Relaxed structures: Fe5Sb4

In Fe5Sb4, a fraction x of the Sb atoms was replaced by As. Every composition used one cell of 9 atoms with 4 of these sites, and the atoms and the lattice relaxed.

Fe5Sb4 (Imm2), spin-polarized, relaxed in r2SCAN:
{"group": "Imm2", "cell": {"a": 4.164, "b": 10.23, "c": 7.344}, "sites": [["Fe", "2a", 0, 0, 0.0048], ["Fe", "4d", 0, 0.1283, 0.6672], ["Fe", "4d", 0, 0.38, 0.6513], ["Sb", "2a", 0, 0, 0.3525], ["Sb", "2b", 0, 0.5, 0.2961], ["Sb", "4d", 0, 0.2603, 0.9905]]}

Fe5Sb4 (Imm2), spin-polarized, relaxed in PBEsol:
{"group": "Imm2", "cell": {"a": 4.032, "b": 10.042, "c": 7.042}, "sites": [["Fe", "2a", 0, 0, 0.0008], ["Fe", "4d", 0, 0.1313, 0.6626], ["Fe", "4d", 0, 0.3806, 0.6585], ["Sb", "2a", 0, 0, 0.3556], ["Sb", "2b", 0, 0.5, 0.2907], ["Sb", "4d", 0, 0.2556, 0.991]]}

Fe5Sb3As (Imm2), spin-polarized, relaxed in PBEsol:
{"group": "Imm2", "cell": {"a": 4.019, "b": 10.05, "c": 6.779}, "sites": [["As", "2a", 0, 0, 0.3542], ["Fe", "2a", 0, 0, 0.0098], ["Fe", "4d", 0, 0.1279, 0.6508], ["Fe", "4d", 0, 0.3823, 0.6654], ["Sb", "2b", 0, 0.5, 0.2897], ["Sb", "4d", 0, 0.2534, 0.9926]]}

Fe5Sb2As2 (Imm2), spin-polarized, relaxed in PBEsol:
{"group": "Imm2", "cell": {"a": 3.926, "b": 9.769, "c": 6.869}, "sites": [["As", "4d", 0, 0.2493, 0.9921], ["Fe", "2a", 0, 0, 0.9987], ["Fe", "4d", 0, 0.139, 0.6605], ["Fe", "4d", 0, 0.3769, 0.6636], ["Sb", "2a", 0, 0, 0.358], ["Sb", "2b", 0, 0.5, 0.2821]]}

Fe5As4 (Imm2), spin-polarized, relaxed in PBEsol:
{"group": "Imm2", "cell": {"a": 3.672, "b": 9.763, "c": 6.553}, "sites": [["As", "2a", 0, 0, 0.3491], ["As", "2b", 0, 0.5, 0.2761], ["As", "4d", 0, 0.2439, 0.9949], ["Fe", "2a", 0, 0, 0.989], ["Fe", "4d", 0, 0.131, 0.6479], ["Fe", "4d", 0, 0.3756, 0.6858]]}
